Relaxed structures: Sc2GeTe4

In Sc2GeTe4, one Ge atom in 5 was replaced by Al or Pb. All runs used one cell of 35 atoms, in which the atoms and the lattice relaxed.

Sc2GeTe4 (C2/m), relaxed in r2SCAN (our DFT code):
{"group": "C2/m", "cell": {"a": 15.534, "b": 4.164, "c": 7.248, "beta": 116.2}, "sites": [["Ge", "2a", 0, 0, 0], ["Sc", "4i", 0.2401, 0.5, 0.7217], ["Te", "4i", 0.1226, 0, 0.4555], ["Te", "4i", 0.1355, 0.5, 0.9777]]}

Al substituting for Ge in Sc2GeTe4 (C2/m), 1 in 5, relaxed in r2SCAN (our DFT code):
{"group": "P-1", "cell": {"a": 9.877, "b": 10.053, "c": 11.024, "alpha": 77.52, "beta": 75.92, "gamma": 87.67}, "sites": [["Al", "1a", 0, 0, 0], ["Ge", "2i", 0.2013, 0.2024, 0.202], ["Ge", "2i", 0.402, 0.4004, 0.3998], ["Sc", "2i", 0.0515, 0.5324, 0.813], ["Sc", "2i", 0.1473, 0.6714, 0.3868], ["Sc", "2i", 0.2516, 0.7352, 0.0111], ["Sc", "2i", 0.3464, 0.8692, 0.5895], ["Sc", "2i", 0.4518, 0.9344, 0.2111], ["Te", "2i", 0.0144, 0.2484, 0.8047], ["Te", "2i", 0.0955, 0.8355, 0.8088], ["Te", "2i", 0.1001, 0.375, 0.3942], ["Te", "2i", 0.187, 0.9476, 0.4004], ["Te", "2i", 0.2129, 0.4571, 0.9995], ["Te", "2i", 0.292, 0.031, 0.0024], ["Te", "2i", 0.299, 0.5739, 0.5957], ["Te", "2i", 0.3897, 0.1461, 0.5993], ["Te", "2i", 0.4111, 0.6573, 0.1999], ["Te", "2i", 0.4992, 0.2293, 0.2044]]}

Al substituting for Ge in Sc2GeTe4 (C2/m), 1 in 5, relaxed in PBEsol (our DFT code) (doubtful: it relaxed to a cell whose proportions differ from the given one's by over 8%):
{"group": "P-1", "cell": {"a": 9.725, "b": 9.855, "c": 10.808, "alpha": 77.62, "beta": 75.96, "gamma": 87.75}, "sites": [["Al", "1a", 0, 0, 0], ["Ge", "2i", 0.2026, 0.204, 0.2024], ["Ge", "2i", 0.4021, 0.4019, 0.3993], ["Sc", "2i", 0.0469, 0.5349, 0.8158], ["Sc", "2i", 0.1511, 0.6711, 0.3849], ["Sc", "2i", 0.246, 0.7396, 0.0119], ["Sc", "2i", 0.35, 0.8681, 0.5883], ["Sc", "2i", 0.4474, 0.9373, 0.2122], ["Te", "2i", 0.0213, 0.2461, 0.8013], ["Te", "2i", 0.0931, 0.8417, 0.8051], ["Te", "2i", 0.1, 0.3733, 0.3975], ["Te", "2i", 0.1813, 0.9495, 0.4042], ["Te", "2i", 0.2189, 0.4576, 0.995], ["Te", "2i", 0.2916, 0.0368, 0.9991], ["Te", "2i", 0.2974, 0.5716, 0.5988], ["Te", "2i", 0.3856, 0.1476, 0.6029], ["Te", "2i", 0.4154, 0.6573, 0.1953], ["Te", "2i", 0.4989, 0.7667, 0.7986]]}

Al substituting for Ge in Sc2GeTe4 (C2/m), 1 in 5, relaxed in LDA (CP2K):
{"group": "P-1", "cell": {"a": 9.662, "b": 9.795, "c": 10.743, "alpha": 77.65, "beta": 75.88, "gamma": 87.66}, "sites": [["Al", "1a", 0, 0, 0], ["Ge", "2i", 0.2026, 0.2038, 0.2026], ["Ge", "2i", 0.4022, 0.4019, 0.3991], ["Sc", "2i", 0.0462, 0.5345, 0.8165], ["Sc", "2i", 0.1519, 0.6712, 0.3843], ["Sc", "2i", 0.2457, 0.7387, 0.0127], ["Sc", "2i", 0.3506, 0.8685, 0.5877], ["Sc", "2i", 0.447, 0.9368, 0.213], ["Te", "2i", 0.021, 0.247, 0.8006], ["Te", "2i", 0.0942, 0.8408, 0.8052], ["Te", "2i", 0.0989, 0.3739, 0.3978], ["Te", "2i", 0.181, 0.9486, 0.4051], ["Te", "2i", 0.2192, 0.4579, 0.9942], ["Te", "2i", 0.2928, 0.0355, 0.9992], ["Te", "2i", 0.2965, 0.5725, 0.5992], ["Te", "2i", 0.3851, 0.1469, 0.6036], ["Te", "2i", 0.416, 0.6578, 0.1946], ["Te", "2i", 0.4982, 0.7676, 0.7988]]}

Pb substituting for Ge in Sc2GeTe4 (C2/m), 1 in 5, relaxed in r2SCAN (our DFT code):
{"group": "P-1", "cell": {"a": 10.08, "b": 10.208, "c": 11.076, "alpha": 77.48, "beta": 75.62, "gamma": 88.79}, "sites": [["Ge", "2i", 0.2086, 0.1998, 0.2015], ["Ge", "2i", 0.3963, 0.403, 0.4024], ["Pb", "1a", 0, 0, 0], ["Sc", "2i", 0.0526, 0.5347, 0.81], ["Sc", "2i", 0.1514, 0.6627, 0.3934], ["Sc", "2i", 0.2574, 0.7272, 0.0126], ["Sc", "2i", 0.3534, 0.8646, 0.5869], ["Sc", "2i", 0.454, 0.9304, 0.214], ["Te", "2i", 0.0023, 0.2664, 0.7939], ["Te", "2i", 0.101, 0.3705, 0.3951], ["Te", "2i", 0.1113, 0.8163, 0.8017], ["Te", "2i", 0.194, 0.9396, 0.401], ["Te", "2i", 0.2076, 0.4529, 0.0016], ["Te", "2i", 0.3049, 0.5694, 0.5955], ["Te", "2i", 0.3093, 0.0221, 0.0089], ["Te", "2i", 0.3865, 0.1409, 0.6009], ["Te", "2i", 0.4123, 0.6537, 0.2026], ["Te", "2i", 0.4939, 0.2282, 0.2056]]}

Pb substituting for Ge in Sc2GeTe4 (C2/m), 1 in 5, relaxed in PBEsol (our DFT code) (doubtful: it relaxed to a cell whose proportions differ from the given one's by over 8%):
{"group": "P-1", "cell": {"a": 9.909, "b": 10.055, "c": 10.877, "alpha": 77.5, "beta": 75.54, "gamma": 89.01}, "sites": [["Ge", "2i", 0.2011, 0.1985, 0.2012], ["Ge", "2i", 0.3977, 0.3996, 0.4009], ["Pb", "1a", 0, 0, 0], ["Sc", "2i", 0.0505, 0.5341, 0.811], ["Sc", "2i", 0.1551, 0.6603, 0.3934], ["Sc", "2i", 0.2548, 0.7289, 0.0139], ["Sc", "2i", 0.3554, 0.863, 0.5864], ["Sc", "2i", 0.4517, 0.9308, 0.2166], ["Te", "2i", 0.0069, 0.2652, 0.7895], ["Te", "2i", 0.1004, 0.3683, 0.3964], ["Te", "2i", 0.1082, 0.8183, 0.7994], ["Te", "2i", 0.189, 0.9399, 0.4038], ["Te", "2i", 0.2121, 0.4524, 0.9989], ["Te", "2i", 0.3054, 0.567, 0.5978], ["Te", "2i", 0.3104, 0.0235, 0.008], ["Te", "2i", 0.3808, 0.1417, 0.603], ["Te", "2i", 0.4173, 0.6531, 0.1992], ["Te", "2i", 0.4951, 0.2287, 0.2045]]}

Pb substituting for Ge in Sc2GeTe4 (C2/m), 1 in 5, relaxed in LDA (CP2K):
{"group": "P-1", "cell": {"a": 9.824, "b": 9.979, "c": 10.808, "alpha": 77.51, "beta": 75.47, "gamma": 88.76}, "sites": [["Ge", "2i", 0.2012, 0.1985, 0.2009], ["Ge", "2i", 0.3982, 0.3995, 0.401], ["Pb", "1a", 0, 0, 0], ["Sc", "2i", 0.0495, 0.5339, 0.8119], ["Sc", "2i", 0.1549, 0.6615, 0.3916], ["Sc", "2i", 0.2533, 0.729, 0.0145], ["Sc", "2i", 0.3552, 0.864, 0.5856], ["Sc", "2i", 0.4505, 0.9307, 0.2168], ["Te", "2i", 0.0093, 0.2645, 0.7896], ["Te", "2i", 0.0995, 0.3693, 0.3968], ["Te", "2i", 0.1077, 0.8193, 0.7994], ["Te", "2i", 0.1874, 0.9401, 0.4046], ["Te", "2i", 0.2132, 0.4535, 0.9975], ["Te", "2i", 0.3036, 0.5682, 0.5978], ["Te", "2i", 0.3098, 0.024, 0.0069], ["Te", "2i", 0.3808, 0.1416, 0.604], ["Te", "2i", 0.4177, 0.654, 0.1979], ["Te", "2i", 0.4971, 0.2281, 0.2041]]}
